Relaxed structures: LaCu2

Films of LaCu2 were cut with (100) or (110) faces. Each has the bulk's composition, and bare surfaces. The in-plane lattice was held at the bulk's, and all atoms relaxed.

LaCu2 (I41/amd), relaxed in r2SCAN:
{"group": "I4_1/amd", "origin": 2, "cell": {"a": 4.035, "c": 15.376}, "sites": [["Cu", "8e", 0, 0.25, 0.7935], ["La", "4b", 0, 0.25, 0.375]]}

LaCu2 (I41/amd), relaxed in PBEsol:
{"group": "I4_1/amd", "origin": 2, "cell": {"a": 3.976, "c": 15.255}, "sites": [["Cu", "8e", 0, 0.25, 0.2943], ["La", "4a", 0, 0.25, 0.875]]}

The (100) surface of LaCu2 (I41/amd), 11.9 Å film, relaxed in r2SCAN:
36
Lattice="15.3762 0 0 0 4.0353 0 0 0 22.9398" pbc="T T F"
Cu 2.684 0 6.494
Cu 8.849 2.018 6.494
Cu 5.105 0 6.585
La 11.403 0 6.571
La 0.13 2.018 6.571
Cu 6.428 2.018 6.585
Cu 14.12 0 8.261
Cu 12.789 2.018 8.261
Cu 1.256 0 8.416
Cu 10.276 2.018 8.416
La 7.679 0 8.489
La 3.854 2.018 8.489
La 11.537 0 10.389
La 15.371 2.018 10.389
Cu 2.594 0 10.467
Cu 5.085 0 10.53
Cu 6.447 2.018 10.53
Cu 8.938 2.018 10.467
Cu 14.135 0 12.41
Cu 12.774 2.018 12.41
Cu 1.25 0 12.473
Cu 10.282 2.018 12.473
La 7.683 0 12.551
La 3.849 2.018 12.551
Cu 2.588 0 14.524
La 11.542 0 14.451
Cu 8.944 2.018 14.524
La 15.367 2.018 14.451
Cu 5.1 0 14.679
Cu 6.432 2.018 14.679
Cu 1.161 0 16.446
La 7.818 0 16.369
Cu 14.116 0 16.355
La 3.715 2.018 16.369
Cu 10.372 2.018 16.446
Cu 12.793 2.018 16.355

The (100) surface of LaCu2 (I41/amd), 11.9 Å film, relaxed in PBEsol:
36
Lattice="15.2548 0 0 0 3.9759 0 0 0 22.9398" pbc="T T F"
Cu 2.635 0 6.541
Cu 8.806 1.988 6.541
La 11.332 0 6.644
La 0.109 1.988 6.644
Cu 5.046 0 6.657
Cu 6.395 1.988 6.657
Cu 14.017 0 8.343
Cu 12.679 1.988 8.343
Cu 1.232 0 8.466
La 7.63 0 8.516
La 3.811 1.988 8.516
Cu 10.209 1.988 8.466
La 11.449 0 10.424
La 15.247 1.988 10.424
Cu 2.581 0 10.477
Cu 5.037 0 10.516
Cu 6.404 1.988 10.516
Cu 8.86 1.988 10.477
Cu 14.032 0 12.424
Cu 12.664 1.988 12.424
Cu 1.233 0 12.462
La 7.62 0 12.516
La 3.821 1.988 12.516
Cu 10.208 1.988 12.462
La 11.438 0 14.424
La 0.003 1.988 14.424
Cu 2.582 0 14.474
Cu 8.859 1.988 14.474
Cu 5.051 0 14.596
Cu 6.39 1.988 14.596
La 7.736 0 16.296
Cu 14.023 0 16.282
La 3.705 1.988 16.296
Cu 12.673 1.988 16.282
Cu 1.179 0 16.399
Cu 10.263 1.988 16.399

The (110) surface of LaCu2 (I41/amd), 12.7 Å film, relaxed in r2SCAN:
27
Lattice="5.7067 0 0 -2.8534 7.6881 0 0 0 24.2456" pbc="T T F"
Cu 1.349 2.636 6.612
La -1.427 3.844 6.573
Cu 1.504 5.052 6.612
Cu 2.867 1.223 7.809
Cu -0.014 6.465 7.809
La 0 0 7.853
Cu 4.315 2.582 9.216
Cu -1.461 5.106 9.216
La 1.427 3.844 9.275
La 2.853 0 10.705
Cu -0.003 1.249 10.693
Cu 2.857 6.439 10.693
Cu 1.427 2.587 12.123
La -1.427 3.844 12.123
Cu 1.427 5.101 12.123
La 0 0 13.541
Cu 2.857 1.249 13.552
Cu -0.003 6.439 13.552
Cu 4.246 2.582 15.029
La 1.427 3.844 14.97
Cu -1.392 5.106 15.029
La 2.853 0 16.392
Cu -0.014 1.223 16.437
Cu 2.867 6.465 16.437
Cu 1.504 2.636 17.634
Cu 1.349 5.052 17.634
La -1.427 3.844 17.673

The (110) surface of LaCu2 (I41/amd), 12.7 Å film, relaxed in PBEsol:
27
Lattice="5.6228 0 0 -2.8114 7.6274 0 0 0 24.2456" pbc="T T F"
Cu 1.305 2.613 6.683
La -1.406 3.814 6.657
Cu 1.506 5.014 6.683
La 0 0 7.918
Cu 2.821 1.212 7.87
Cu -0.01 6.415 7.87
Cu 4.248 2.572 9.267
La 1.406 3.814 9.318
Cu -1.436 5.055 9.267
La 2.811 0 10.718
Cu -0.001 1.229 10.715
Cu 2.813 6.398 10.715
Cu 1.406 2.577 12.123
La -1.406 3.814 12.123
Cu 1.406 5.05 12.123
La 0 0 13.527
Cu 2.813 1.229 13.531
Cu -0.001 6.398 13.531
La 1.406 3.814 14.928
Cu 4.186 2.572 14.979
Cu -1.375 5.055 14.979
La 2.811 0 16.327
Cu -0.01 1.212 16.376
Cu 2.821 6.415 16.376
Cu 1.506 2.613 17.563
La -1.406 3.814 17.589
Cu 1.305 5.014 17.563
